Crystal record: Ag3BiS4 (C2/m)

This crystal was built from Ag3BiSe4 (C2/m) by replacing Se by S.

How was it computed?
Structure relaxed by r2SCAN in the program VASP. Also run on that structure: the hybrid HSE06 (VASP). Relaxed separately: PBEsol (VASP) and the machine-learned potential MACE-MPA-0.

Computing times, on virtual CPUs of a shared Intel Xeon server
Method | k-points | One run
r2SCAN (VASP) | 6×6×9 | not given
r2SCAN (GPAW) | 6×6×9 | 3.7 min on 8 CPUs
PBEsol (VASP) | 6×6×9 | not given
TASK (VASP) | 6×6×9 | not given
LAK (VASP) | 6×6×9 | not given
HSE06 (VASP) | 6×6×8 | not given
MACE-MPA-0 | n/a | under 1 s on 1 CPU
One run is the wall time to compute the 8-atom cell from scratch, at fixed geometry with those k-points, plus any analysis of its bands, orbitals and charges, which differs between methods. HSE06 (VASP) takes its exact exchange from every second k-point along each axis.

The formation energy's elemental references include the S8 molecule. HSE06 tends to make a metal's bands too wide and its moments too large, so a GGA is often nearer to measurement. The density of states is a broadened average over interpolated bands, and can be 20% or more from the value at the Fermi level itself. The k-mesh alone can make changes of about 3% in the density of states, so its trend here is hardly resolved.

Where are the atoms?
The crystal is monoclinic, C2/m (No. 12), with a = 10.517 Å, b = 7.797 Å, c = 4.046 Å, β = 90.8°. Its sites are S 4h (0, 0.248, 1/2), 4i (0.7609, 0, 0.126); Ag 2a (0, 0, 0), 4f (1/4, 1/4, 1/2); Bi 2b (0, 1/2, 0).

What does the calculation predict?
Property | Method and value
Formation energy (eV/atom) | r2SCAN gives −0.169, PBEsol gives −0.130, MACE-MPA-0 gives −0.092
Volume per atom (Å³) | r2SCAN gives 20.73, PBEsol gives 19.81, MACE-MPA-0 gives 21.29
Density of states at E_F (states/eV per atom) | r2SCAN gives 0.38, HSE06 gives 0.27, PBEsol gives 0.38
Highest phonon at Γ (cm⁻¹) | PBEsol gives 275, MACE-MPA-0 gives 253

It has no band gap in r2SCAN, and the states at the Fermi level are mainly S p and Ag d. It has none in HSE06 either.

What is known of its stability?
At 0 K, PBEsol finds it unstable against strain.